Relaxed structures: SrCaU2O8

In SrCaU2O8, one O atom in 16 (site 2 of 4) was replaced by N or Cl. All runs used one cell of 24 atoms, in which the atoms and the lattice relaxed.

SrCaU2O8 (P2/m), relaxed in PBEsol:
{"group": "P2/m", "cell": {"a": 6.429, "b": 3.864, "c": 6.697, "beta": 110.41}, "sites": [["Ca", "1e", 0.5, 0.5, 0], ["O", "2m", 0.0848, 0, 0.3616], ["O", "2m", 0.328, 0, 0.1007], ["O", "2n", 0.0814, 0.5, 0.8609], ["O", "2n", 0.327, 0.5, 0.6187], ["Sr", "1g", 0.5, 0, 0.5], ["U", "1a", 0, 0, 0], ["U", "1f", 0, 0.5, 0.5]]}

N substituting for O (site 2 of 4) in SrCaU2O8 (P2/m), 1 in 16, spin-polarized, relaxed in PBEsol:
24
Lattice="-3.8686 2.2335 -6.0412 -3.8784 -2.2206 6.0522 -0.0161 4.4691 6.0522" pbc="T T T"
O -3.919 2.263 -4.049
Sr -1.945 1.123 -2.96
O -5.821 1.108 -0.504
O -1.942 1.121 -0.495
O -3.87 4.487 -0.504
U -0.009 0.005 0.011
U -5.812 3.356 0.004
O -3.888 2.244 0.516
O -3.841 -0.045 1.981
O -1.881 3.349 1.981
O -5.864 3.385 1.982
Sr -3.881 2.241 3.024
Ca -7.747 2.259 3.043
Ca -5.83 5.579 3.043
O -1.893 1.093 4.068
O -5.872 1.165 4.076
O -3.945 4.503 4.076
O -3.877 2.239 5.523
U -5.814 1.126 6.057
U -3.882 4.472 6.057
O -3.87 0.014 6.548
O -1.947 3.344 6.548
N -5.821 3.361 6.567
O -3.854 2.225 10.125

Cl substituting for O (site 2 of 4) in SrCaU2O8 (P2/m), 1 in 16, spin-polarized, relaxed in PBEsol:
24
Lattice="-5.032 2.9052 -6.2719 -3.9057 -2.1123 5.8552 -0.1235 4.4386 5.8552" pbc="T T T"
O -5.244 3.028 -4.37
O -7.22 2.118 -0.952
O -5.444 5.194 -0.952
O -2.12 1.224 -0.643
U -0.213 0.123 -0.05
O -4.148 2.395 0.227
O -7.11 4.105 1.469
O -4.151 0.204 1.827
O -2.252 3.493 1.827
Sr -4.438 2.562 2.716
Ca -2.196 -0.882 2.894
Ca -0.334 2.343 2.894
O -6.327 1.386 3.801
O -2.381 1.375 3.794
O -4.364 4.787 3.801
O -4.416 2.549 5.313
U -6.138 1.246 5.723
U -4.148 4.693 5.723
U -2.263 1.307 5.784
Cl -6.847 3.953 5.94
O -4.188 0.251 6.339
O -2.312 3.501 6.339
Sr -6.229 3.597 8.688
O -4.189 2.419 9.673
